Relaxed structures: FeCoNi2

In FeCoNi2, every Ni atom was replaced by Mn, Pd or Pt. Each began in the structure of FeCoNi2, and the atoms and the lattice relaxed within its symmetry.

FeCoPd2 (F-43m), held on the lattice of FeCoNi2, spin-polarized, relaxed in PBE:
{"group": "F-43m", "cell": {"a": 5.642}, "sites": [["Co", "4c", 0.25, 0.25, 0.25], ["Fe", "4a", 0, 0, 0], ["Pd", "4b", 0, 0, 0.5], ["Pd", "4d", 0.25, 0.25, 0.75]]}
